Relaxed structures: CuGeSb

In CuGeSb, every Ge atom was replaced by Mg or Pb. Each began in the structure of CuGeSb, and the atoms and the lattice relaxed within its symmetry.

CuGeSb (P213), relaxed in PBEsol+D3(BJ) (GPAW):
{"group": "P2_13", "cell": {"a": 6.028}, "sites": [["Cu", "4a", 0.0136, 0.4864, 0.5136], ["Ge", "4a", 0.1261, 0.6261, 0.8739], ["Sb", "4a", 0.1346, 0.8654, 0.3654]]}

CuGeSb (P213), relaxed in mBEEF (VASP):
{"group": "P2_13", "cell": {"a": 6.101}, "sites": [["Cu", "4a", 0.0157, 0.4843, 0.5157], ["Ge", "4a", 0.1156, 0.6156, 0.8844], ["Sb", "4a", 0.1446, 0.8554, 0.3554]]}

CuPbSb (P213), relaxed in PBEsol (our DFT code):
{"group": "P2_13", "cell": {"a": 6.521}, "sites": [["Cu", "4a", 0.0185, 0.0185, 0.0185], ["Pb", "4a", 0.1378, 0.6378, 0.8622], ["Sb", "4a", 0.1415, 0.8585, 0.3585]]}

CuPbSb (P213), relaxed in PBEsol+D3(BJ) (GPAW):
{"group": "P2_13", "cell": {"a": 6.401}, "sites": [["Cu", "4a", 0.0146, 0.0146, 0.0146], ["Pb", "4a", 0.1363, 0.6363, 0.8637], ["Sb", "4a", 0.1406, 0.8594, 0.3594]]}

CuPbSb (P213), relaxed in mBEEF (VASP):
{"group": "P2_13", "cell": {"a": 6.517}, "sites": [["Cu", "4a", 0.0092, 0.0092, 0.0092], ["Pb", "4a", 0.1273, 0.6273, 0.8727], ["Sb", "4a", 0.1465, 0.8535, 0.3535]]}

CuPbSb (P213), relaxed in HSE06 (our DFT code):
{"group": "P2_13", "cell": {"a": 6.632}, "sites": [["Cu", "4a", 0.0216, 0.0216, 0.0216], ["Pb", "4a", 0.1248, 0.6248, 0.8752], ["Sb", "4a", 0.1555, 0.8445, 0.3445]]}
